Trigonal BaPd2Ga from first principles

The starting structure is a calculated one from the Open Quantum Materials Database.

The geometry is from r2SCAN (VASP, 520 eV cutoff) under symmetry constraints. Values from PBEsol (GPAW) and the machine-learned potential SevenNet-0 follow a separate relaxation.

Computing times, on virtual CPUs of a shared Intel Xeon server
Method | k-points | One run
r2SCAN (VASP) | 10×10×10 | not given
r2SCAN (GPAW) | 10×10×10 | 11 min on 8 CPUs
PBEsol (GPAW) | 10×10×10 | 5.6 min on 2 CPUs
SevenNet-0 | n/a | under 1 s on 1 CPU
PBEsol+DMFT (w2dynamics) | 10×10×10 | not given
One run is the wall time to compute the 4-atom cell from scratch, at fixed geometry with those k-points, plus any analysis of its bands, orbitals and charges, which differs between methods. DMFT's k-points and times are for primitive cells, which can have fewer atoms, and one run covers its bands and all the iterations of its loop.

The density of states is a broadened average over interpolated bands, and can be 20% or more from the value at the Fermi level itself.

Formation energy (eV/atom): r2SCAN gives −0.722, PBEsol gives −0.660, SevenNet-0 gives −0.708
Volume per atom (Å³): r2SCAN gives 23.66, PBEsol gives 23.04, SevenNet-0 gives 24.22
Bulk modulus (GPa): SevenNet-0 gives 57
Density of states within 0.4 eV of E_F (states/eV per atom): r2SCAN gives 0.45, PBEsol gives 0.47

It has no band gap in r2SCAN. Dynamical mean-field theory (PBEsol+DMFT in w2dynamics; U = 5.1 eV and J = 0.7 eV on Pd d) describes the paramagnet at 600 K. Such results depend on U and J. The paramagnet is a Fermi liquid. It has a mass enhancement of 1.0 and no large unscreened d moment.

At 0 K, SevenNet-0 finds no imaginary vibration in a supercell of 32 atoms.

The crystal is trigonal (R-3m). Its primitive cell in extended XYZ format, in Å:
4
Lattice="-4.4211 0 0 2.2106 -3.8288 0 2.2106 1.2763 5.5916" pbc="T T T"
Ga 2.211 -1.276 2.796
Pd 0 0 3.294
Pd 0 -2.553 2.298
Ba 0 0 0